Relaxed structures: Zr2Ni4ZnAl

Films of Zr2Ni4ZnAl with (10-10) faces were cut to different thicknesses. Each has the bulk's composition, and bare surfaces. The in-plane lattice was held at the bulk's, and all atoms relaxed.

The (10-10) surface of Zr2Ni4ZnAl (P-3m1), 3.5 Å film, relaxed in r2SCAN:
8
Lattice="4.0683 0 0 0 8.0198 0 0 0 15.3427" pbc="T T F"
Ni 0 4.813 6.63
Ni 0 7.2 6.648
Zr 0 1.996 6.666
Zn 2.034 0 7.671
Al 2.034 4.01 7.671
Ni 0 0.82 8.695
Ni 0 3.207 8.713
Zr 0 6.024 8.676

The (10-10) surface of Zr2Ni4ZnAl (P-3m1), 3.5 Å film, relaxed in PBEsol:
8
Lattice="4.0575 0 0 0 7.9351 0 0 0 15.3427" pbc="T T F"
Ni 0 4.752 6.616
Ni 0 7.131 6.631
Zr 0 1.97 6.678
Zn 2.029 0 7.671
Al 2.029 3.968 7.671
Ni 0 0.804 8.712
Ni 0 3.183 8.727
Zr 0 5.965 8.664

The (10-10) surface of Zr2Ni4ZnAl (P-3m1), 7.0 Å film, relaxed in r2SCAN:
16
Lattice="4.0683 0 0 0 8.0198 0 0 0 18.8567" pbc="T T F"
Ni 0 4.792 6.635
Ni 0 7.175 6.648
Zr 0 1.992 6.805
Al 2.034 4.051 7.581
Zn 2.034 7.99 7.55
Ni 0 0.653 8.848
Ni 0 3.362 8.856
Zr 0 6.028 8.912
Zr 2.034 1.992 9.945
Ni 2.034 4.657 10.001
Ni 2.034 7.367 10.009
Zn 0 0.03 11.306
Al 0 3.969 11.276
Zr 2.034 6.028 12.052
Ni 2.034 0.845 12.208
Ni 2.034 3.227 12.221

The (10-10) surface of Zr2Ni4ZnAl (P-3m1), 7.0 Å film, relaxed in PBEsol:
16
Lattice="4.0575 0 0 0 7.9351 0 0 0 18.8567" pbc="T T F"
Ni 0 4.734 6.637
Ni 0 7.109 6.652
Zr 0 1.968 6.806
Al 2.029 4.012 7.586
Zn 2.029 7.907 7.561
Ni 0 0.654 8.856
Ni 0 3.322 8.86
Zr 0 5.967 8.907
Zr 2.029 1.968 9.95
Ni 2.029 4.613 9.997
Ni 2.029 7.281 10.001
Zn 0 0.028 11.296
Al 0 3.923 11.271
Zr 2.029 5.967 12.051
Ni 2.029 0.827 12.204
Ni 2.029 3.201 12.22

The (10-10) surface of Zr2Ni4ZnAl (P-3m1), 10.5 Å film, relaxed in r2SCAN:
24
Lattice="4.0683 0 0 0 8.0198 0 0 0 22.3707" pbc="T T F"
Ni 0 4.758 6.618
Ni 0 7.165 6.62
Zr 0 1.974 6.78
Al 2.034 4.063 7.613
Zn 2.034 7.961 7.567
Ni 0 0.67 8.828
Ni 0 3.321 8.842
Zr 0 6.022 8.872
Zr 2.034 1.981 9.995
Ni 2.034 4.66 10.013
Ni 2.034 7.356 10.011
Zn 0 0 11.185
Al 0 4.01 11.185
Ni 2.034 0.664 12.36
Ni 2.034 3.359 12.358
Zr 2.034 6.039 12.375
Zr 0 1.997 13.498
Ni 0 4.699 13.529
Ni 0 7.349 13.543
Zn 2.034 0.059 14.803
Al 2.034 3.957 14.757
Zr 0 6.045 15.59
Ni 0 0.855 15.751
Ni 0 3.262 15.753

The (10-10) surface of Zr2Ni4ZnAl (P-3m1), 10.5 Å film, relaxed in PBEsol:
24
Lattice="4.0575 0 0 0 7.9351 0 0 0 22.3707" pbc="T T F"
Ni 0 4.707 6.626
Ni 0 7.104 6.63
Zr 0 1.955 6.788
Al 2.029 4.025 7.619
Zn 2.029 7.881 7.584
Ni 0 0.672 8.841
Ni 0 3.288 8.85
Zr 0 5.965 8.875
Zr 2.029 1.96 9.999
Ni 2.029 4.617 10.015
Ni 2.029 7.27 10.015
Zn 0 0 11.185
Al 0 3.968 11.185
Ni 2.029 0.665 12.356
Ni 2.029 3.318 12.356
Zr 2.029 5.975 12.371
Zr 0 1.97 13.496
Ni 0 4.647 13.52
Ni 0 7.263 13.53
Zn 2.029 0.054 14.787
Al 2.029 3.91 14.752
Zr 0 5.98 15.582
Ni 0 0.831 15.74
Ni 0 3.228 15.745

The (10-10) surface of Zr2Ni4ZnAl (P-3m1), 14.1 Å film, relaxed in r2SCAN:
32
Lattice="4.0683 0 0 0 8.0198 0 0 0 25.8847" pbc="T T F"
Ni 0 4.768 6.612
Ni 0 7.166 6.623
Zr 0 1.979 6.772
Al 2.034 4.063 7.599
Zn 2.034 7.965 7.553
Ni 0 0.664 8.821
Ni 0 3.324 8.833
Zr 0 6.015 8.881
Zr 2.034 1.984 9.976
Ni 2.034 4.649 10
Ni 2.034 7.361 9.996
Zn 0 0.014 11.195
Al 0 3.984 11.206
Ni 2.034 0.691 12.343
Ni 2.034 3.323 12.35
Zr 2.034 6.032 12.327
Ni 0 4.697 13.535
Ni 0 7.329 13.542
Zr 0 1.988 13.558
Al 2.034 4.036 14.679
Zn 2.034 8.006 14.69
Ni 0 0.659 15.889
Ni 0 3.371 15.885
Zr 0 6.036 15.909
Zr 2.034 2.005 17.004
Ni 2.034 4.696 17.051
Ni 2.034 7.356 17.063
Zn 0 0.055 18.332
Al 0 3.957 18.286
Zr 2.034 6.041 19.113
Ni 2.034 0.854 19.262
Ni 2.034 3.252 19.273

The (10-10) surface of Zr2Ni4ZnAl (P-3m1), 14.1 Å film, relaxed in PBEsol:
32
Lattice="4.0575 0 0 0 7.9351 0 0 0 25.8847" pbc="T T F"
Ni 0 4.712 6.624
Ni 0 7.102 6.639
Zr 0 1.956 6.784
Al 2.029 4.024 7.61
Zn 2.029 7.884 7.574
Ni 0 0.664 8.841
Ni 0 3.289 8.846
Zr 0 5.956 8.888
Zr 2.029 1.962 9.984
Ni 2.029 4.606 10.006
Ni 2.029 7.275 10.004
Zn 0 0.017 11.201
Al 0 3.939 11.209
Ni 2.029 0.691 12.346
Zr 2.029 5.971 12.326
Ni 2.029 3.287 12.353
Ni 0 4.648 13.532
Ni 0 7.244 13.539
Zr 0 1.964 13.558
Al 2.029 3.996 14.676
Zn 2.029 7.918 14.684
Ni 0 0.66 15.881
Ni 0 3.329 15.878
Zr 0 5.973 15.901
Zr 2.029 1.979 16.997
Ni 2.029 4.646 17.038
Ni 2.029 7.271 17.044
Zn 0 0.051 18.311
Al 0 3.911 18.274
Zr 2.029 5.979 19.101
Ni 2.029 0.833 19.246
Ni 2.029 3.223 19.26
